Relaxed structures: SiGe

Biaxial strain was applied to SiGe in the (11-20) plane. Positive strain is tensile. Indices refer to the conventional cell of the ordered crystal (R3m). On the cubic axes of the simpler crystal in which Si and Ge aren't told apart, (11-20) is of the type {110}. The atoms and the rest of the lattice relaxed, so that the only stress is the imposed one.

SiGe (R3m), -1% biaxial strain in the (11-20) plane, relaxed in PBEsol (VASP):
{"group": "Cm", "cell": {"a": 6.722, "b": 3.94, "c": 12.865, "beta": 100.03}, "sites": [["Ge", "2a", 0.2489, 0, 0.7492], ["Ge", "2a", 0.312, 0.5, 0.4337], ["Ge", "2a", 0.3149, 0, 0.9418], ["Ge", "2a", 0.4994, 0, 0.5004], ["Si", "2a", 0.0008, 0, 0.0034], ["Si", "2a", 0.0631, 0, 0.1879], ["Si", "2a", 0.0632, 0.5, 0.6879], ["Si", "2a", 0.2478, 0.5, 0.2457]]}

SiGe (R3m), -2% biaxial strain in the (11-20) plane, relaxed in PBEsol (VASP):
{"group": "Cm", "cell": {"a": 6.654, "b": 3.963, "c": 12.735, "beta": 100.03}, "sites": [["Ge", "2a", 0.2477, 0, 0.7489], ["Ge", "2a", 0.313, 0.5, 0.434], ["Ge", "2a", 0.3162, 0, 0.9421], ["Ge", "2a", 0.4985, 0, 0.5002], ["Si", "2a", 0.0002, 0, 0.0031], ["Si", "2a", 0.0638, 0.5, 0.6882], ["Si", "2a", 0.0639, 0, 0.1882], ["Si", "2a", 0.2468, 0.5, 0.2454]]}

SiGe (R3m), -3% biaxial strain in the (11-20) plane, relaxed in PBEsol (VASP):
{"group": "Cm", "cell": {"a": 6.586, "b": 3.992, "c": 12.605, "beta": 100.03}, "sites": [["Ge", "2a", 0.2461, 0, 0.7487], ["Ge", "2a", 0.3143, 0.5, 0.434], ["Ge", "2a", 0.3181, 0, 0.9426], ["Ge", "2a", 0.4971, 0, 0.4999], ["Si", "2a", 0.0646, 0.5, 0.6887], ["Si", "2a", 0.065, 0, 0.1887], ["Si", "2a", 0.2453, 0.5, 0.2447], ["Si", "2a", 0.4995, 0.5, 0.0028]]}

SiGe (R3m), -3% biaxial strain in the (11-20) plane, other dimensions held, relaxed in PBEsol (VASP):
{"group": "Cm", "cell": {"a": 6.586, "b": 3.92, "c": 12.605, "beta": 100.03}, "sites": [["Ge", "2a", 0.2476, 0, 0.749], ["Ge", "2a", 0.3131, 0.5, 0.4338], ["Ge", "2a", 0.3164, 0, 0.9421], ["Ge", "2a", 0.4983, 0, 0.5002], ["Si", "2a", 0, 0, 0.003], ["Si", "2a", 0.064, 0.5, 0.6884], ["Si", "2a", 0.064, 0, 0.1883], ["Si", "2a", 0.2466, 0.5, 0.2452]]}
